Relaxed structures: Cu2HgSnS2Te2

In Cu2HgSnS2Te2, one Cu atom in 8 was replaced by Mg or Zn. All runs used one cell of 32 atoms, in which the atoms and the lattice relaxed.

Cu2HgSnS2Te2 (C2), relaxed in HSE06:
{"group": "C2", "cell": {"a": 12.984, "b": 5.93, "c": 5.95, "beta": 116.11}, "sites": [["Cu", "4c", 0.2498, 0.4983, 0.6952], ["Hg", "2a", 0, 0.4899, 0], ["S", "4c", 0.1328, 0.2477, 0.3892], ["Sn", "2b", 0, 0.0329, 0.5], ["Te", "4c", 0.146, 0.763, 0.8861]]}

Cu2HgSnS2Te2 (C2), relaxed in HSE12:
{"group": "C2", "cell": {"a": 12.974, "b": 5.926, "c": 5.94, "beta": 116.08}, "sites": [["Cu", "4c", 0.2499, 0.4986, 0.6952], ["Hg", "2a", 0, 0.4897, 0], ["S", "4c", 0.1317, 0.2474, 0.3887], ["Sn", "2b", 0, 0.0323, 0.5], ["Te", "4c", 0.1454, 0.7633, 0.8853]]}

Mg substituting for Cu in Cu2HgSnS2Te2 (C2), 1 in 8, relaxed in r2SCAN:
32
Lattice="-2.6612 5.949 5.3499 -2.6447 -5.9485 5.3576 13.1336 -0.0183 0.0088" pbc="T T T"
Mg 2.46 0.018 1.663
S 7.378 -1.518 2.104
S 0.628 1.584 2.106
Sn 5.296 -2.792 2.68
Sn 11.741 0.188 2.706
S 9.672 1.458 3.266
S 3.207 -1.56 3.382
Cu 1.408 -2.958 3.686
Cu 7.994 -0.04 3.738
Cu 1.472 2.957 3.746
Te -0.478 4.455 4.654
Te 6.165 -4.433 4.776
Te -0.42 -1.428 4.762
Te 6.155 1.52 4.756
Hg 10.426 -2.986 5.223
Hg 3.969 5.791 5.346
Hg 10.426 2.846 5.385
Hg 3.958 -0.031 5.511
Te 1.826 -4.334 5.903
Te 1.686 1.53 5.942
Te 8.223 -1.438 5.955
Te 8.238 4.495 5.953
Cu 6.403 -3.014 6.983
Cu -0.166 -0.009 6.978
Cu 6.392 2.938 6.963
S -1.843 1.482 7.439
S 4.724 -1.532 7.494
Sn 9.145 0.255 7.998
Sn 2.598 -2.732 8.079
S 0.469 -1.493 8.6
S 7.012 1.454 8.593
Cu 5.347 -0.03 9.108

Mg substituting for Cu in Cu2HgSnS2Te2 (C2), 1 in 8, relaxed in PBEsol:
32
Lattice="-2.6457 5.8841 5.3036 -2.6262 -5.8821 5.3111 13.0415 -0.0215 0.0048" pbc="T T T"
Mg 2.429 0.018 1.674
S 7.358 -1.488 2.067
S 0.614 1.601 2.083
Sn 5.275 -2.764 2.649
Sn 11.641 0.187 2.682
S 9.569 1.459 3.246
S 3.175 -1.559 3.381
Cu 1.395 -2.931 3.654
Cu 7.933 -0.041 3.698
Cu 1.463 2.92 3.712
Te -0.458 4.401 4.618
Te 6.141 -4.402 4.747
Te -0.404 -1.422 4.734
Te 6.122 1.49 4.728
Hg 10.358 -2.969 5.188
Hg 10.364 2.815 5.33
Hg 3.928 5.727 5.295
Hg 3.924 -0.052 5.439
Te 1.803 -4.288 5.839
Te 8.149 -1.431 5.881
Te 1.662 1.497 5.871
Te 8.163 4.425 5.882
Cu 6.358 -2.983 6.918
Cu -0.168 -0.011 6.914
Cu 6.344 2.899 6.902
S 4.719 -1.502 7.414
S -1.806 1.479 7.36
Sn 9.078 0.262 7.92
Sn 2.582 -2.686 8.013
S 0.437 -1.461 8.531
S 6.937 1.449 8.527
Cu 5.313 -0.038 9.025

Mg substituting for Cu in Cu2HgSnS2Te2 (C2), 1 in 8, relaxed in HSE06:
32
Lattice="-2.6647 5.9935 5.389 -2.652 -5.9917 5.3933 13.0662 -0.0144 -0.0379" pbc="T T T"
Mg 2.446 0.013 1.653
S 7.268 -1.528 2.073
S 0.6 1.565 2.103
Sn 5.254 -2.835 2.675
Sn 11.677 0.174 2.674
S 9.668 1.471 3.266
S 3.217 -1.562 3.371
Cu 1.374 -2.975 3.695
Cu 7.939 -0.032 3.725
Cu 1.466 2.975 3.764
Te -0.496 4.496 4.685
Te 6.106 -4.446 4.772
Te -0.449 -1.42 4.778
Te 6.095 1.548 4.755
Hg 10.361 -3.002 5.24
Hg 10.348 2.882 5.373
Hg 3.934 5.86 5.364
Hg 3.913 -0.024 5.496
Te 1.789 -4.361 5.94
Te 8.17 -1.439 5.965
Te 1.664 1.553 5.984
Te 8.187 4.549 5.963
Cu 6.337 -3.025 7.005
Cu -0.195 -0.007 7.022
Cu 6.337 2.972 6.985
S 4.605 -1.531 7.495
S -1.935 1.485 7.475
Sn 9.066 0.22 8.011
Sn 2.559 -2.779 8.108
S 7.02 1.47 8.633
S 0.505 -1.509 8.661
Cu 5.291 -0.017 9.129

Mg substituting for Cu in Cu2HgSnS2Te2 (C2), 1 in 8, relaxed in HSE12:
32
Lattice="-2.6603 5.9927 5.3826 -2.6482 -5.9908 5.3866 13.0444 -0.0138 -0.0386" pbc="T T T"
Mg 2.443 0.013 1.649
S 7.241 -1.529 2.068
S 0.594 1.558 2.098
Sn 5.244 -2.836 2.672
Sn 11.659 0.173 2.67
S 9.665 1.47 3.263
S 3.221 -1.559 3.363
Cu 1.37 -2.974 3.691
Cu 7.925 -0.029 3.72
Cu 1.465 2.977 3.76
Te 6.077 1.552 4.745
Te -0.5 4.499 4.678
Te 6.089 -4.441 4.761
Te -0.455 -1.416 4.768
Hg 10.344 -3.004 5.238
Hg 10.33 2.879 5.364
Hg 3.928 5.859 5.357
Hg 3.904 -0.027 5.485
Te 1.788 -4.361 5.937
Te 8.163 -1.435 5.961
Te 1.667 1.557 5.982
Te 8.18 4.553 5.96
Cu 6.325 -3.021 6.996
Cu -0.196 -0.005 7.012
Cu 6.326 2.974 6.976
S 4.582 -1.531 7.482
S -1.947 1.482 7.465
Sn 9.05 0.215 8.001
Sn 2.554 -2.782 8.096
S 7.024 1.47 8.624
S 0.519 -1.511 8.652
Cu 5.283 -0.014 9.118

Zn substituting for Cu in Cu2HgSnS2Te2 (C2), 1 in 8, relaxed in r2SCAN:
32
Lattice="-2.6435 5.9271 5.3343 -2.6441 -5.9277 5.3346 13.1057 0.0007 0.0173" pbc="T T T"
Zn 2.498 0.023 1.576
S 7.369 -1.495 2.109
S 0.754 1.519 2.092
Sn 5.253 -2.727 2.665
Sn 11.763 0.204 2.686
S 3.125 -1.472 3.283
S 9.682 1.47 3.262
Cu 1.392 -2.925 3.681
Cu 8.012 -0.027 3.741
Cu 1.477 2.941 3.743
Te -0.459 4.456 4.694
Te 6.127 -4.38 4.755
Te -0.429 -1.416 4.764
Te 6.156 1.515 4.752
Hg 10.43 -2.999 5.254
Hg 3.971 5.788 5.346
Hg 3.931 -0.022 5.439
Hg 10.406 2.854 5.378
Te 1.778 -4.346 5.896
Te 1.677 1.535 5.94
Te 8.22 4.497 5.933
Te 8.226 -1.432 5.96
Cu 6.382 -2.988 6.97
Cu -0.17 -0.002 6.97
Cu 6.389 2.936 6.952
S 4.691 -1.514 7.447
S -1.849 1.481 7.431
Sn 9.128 0.263 8
Sn 2.585 -2.728 8.056
S 0.474 -1.482 8.586
S 7.001 1.458 8.585
Cu 5.314 -0.017 9.066

Zn substituting for Cu in Cu2HgSnS2Te2 (C2), 1 in 8, relaxed in PBEsol:
32
Lattice="-2.6256 5.8603 5.2885 -2.6263 -5.86 5.2879 13.013 0.0007 0.015" pbc="T T T"
Zn 2.481 0.024 1.562
S 7.343 -1.466 2.078
S 0.76 1.521 2.071
Sn 5.222 -2.694 2.638
Sn 11.669 0.206 2.661
S 9.581 1.468 3.243
S 3.085 -1.453 3.267
Cu 1.383 -2.893 3.652
Cu 7.953 -0.031 3.705
Cu 1.466 2.908 3.71
Te 6.101 -4.344 4.727
Te -0.417 -1.409 4.738
Te 6.127 1.486 4.728
Te -0.445 4.394 4.657
Hg 10.361 -2.983 5.225
Hg 10.338 2.819 5.327
Hg 3.934 5.72 5.299
Hg 3.899 -0.039 5.369
Te 1.76 -4.293 5.831
Te 8.153 -1.427 5.889
Te 1.655 1.505 5.872
Te 8.142 4.431 5.864
Cu 6.335 -2.955 6.909
Cu -0.171 -0.001 6.908
Cu 6.34 2.896 6.896
S 4.685 -1.48 7.366
S -1.811 1.481 7.357
Sn 9.06 0.275 7.924
Sn 2.57 -2.68 7.992
S 0.442 -1.447 8.52
S 6.923 1.454 8.525
Cu 5.277 -0.023 8.983

Zn substituting for Cu in Cu2HgSnS2Te2 (C2), 1 in 8, relaxed in HSE06:
32
Lattice="-2.6491 5.9756 5.3782 -2.6523 -5.976 5.3772 13.0316 0.0034 -0.0362" pbc="T T T"
Zn 2.479 0.019 1.572
S 7.248 -1.506 2.075
S 0.702 1.505 2.089
Sn 5.208 -2.781 2.658
Sn 11.688 0.179 2.656
S 3.149 -1.48 3.285
S 9.673 1.48 3.255
Cu 1.366 -2.949 3.691
Cu 7.948 -0.02 3.725
Cu 1.461 2.963 3.759
Te -0.486 4.502 4.725
Te 6.064 -4.399 4.752
Te -0.451 -1.417 4.784
Te 6.091 1.545 4.752
Hg 10.353 -3.009 5.261
Hg 3.886 -0.011 5.447
Hg 10.319 2.884 5.364
Hg 3.93 5.857 5.359
Te 1.742 -4.376 5.939
Te 8.163 4.552 5.944
Te 8.163 -1.431 5.969
Te 1.649 1.558 5.98
Cu 6.313 -3.003 6.994
Cu -0.201 -0.003 7.018
Cu 6.323 2.973 6.976
S 4.572 -1.519 7.459
S -1.936 1.484 7.472
Sn 9.041 0.233 8.014
Sn 2.541 -2.777 8.092
S 6.996 1.478 8.626
S 0.499 -1.501 8.652
Cu 5.253 -0.005 9.094

Zn substituting for Cu in Cu2HgSnS2Te2 (C2), 1 in 8, relaxed in HSE12:
32
Lattice="-2.6449 5.975 5.3725 -2.6488 -5.9755 5.3712 13.0078 0.0043 -0.0385" pbc="T T T"
Zn 2.475 0.02 1.569
S 7.219 -1.506 2.069
S 0.694 1.498 2.083
Sn 5.197 -2.783 2.653
Sn 11.668 0.177 2.651
S 3.153 -1.478 3.277
S 9.67 1.48 3.251
Cu 1.363 -2.949 3.687
Cu 7.933 -0.017 3.719
Cu 1.459 2.964 3.755
Te 6.044 -4.394 4.741
Te 6.071 1.548 4.742
Te -0.49 4.505 4.719
Te -0.456 -1.414 4.775
Hg 10.334 -3.01 5.257
Hg 3.877 -0.013 5.438
Hg 10.299 2.883 5.355
Hg 3.923 5.856 5.351
Te 1.74 -4.376 5.937
Te 8.154 4.556 5.94
Te 8.155 -1.428 5.965
Te 1.65 1.562 5.977
Cu 6.299 -3 6.984
Cu -0.202 -0.001 7.009
Cu 6.31 2.976 6.967
S 4.548 -1.519 7.446
S -1.948 1.482 7.462
Sn 9.023 0.229 8.004
Sn 2.534 -2.781 8.08
S 0.51 -1.504 8.643
S 6.997 1.478 8.617
Cu 5.242 -0.001 9.082
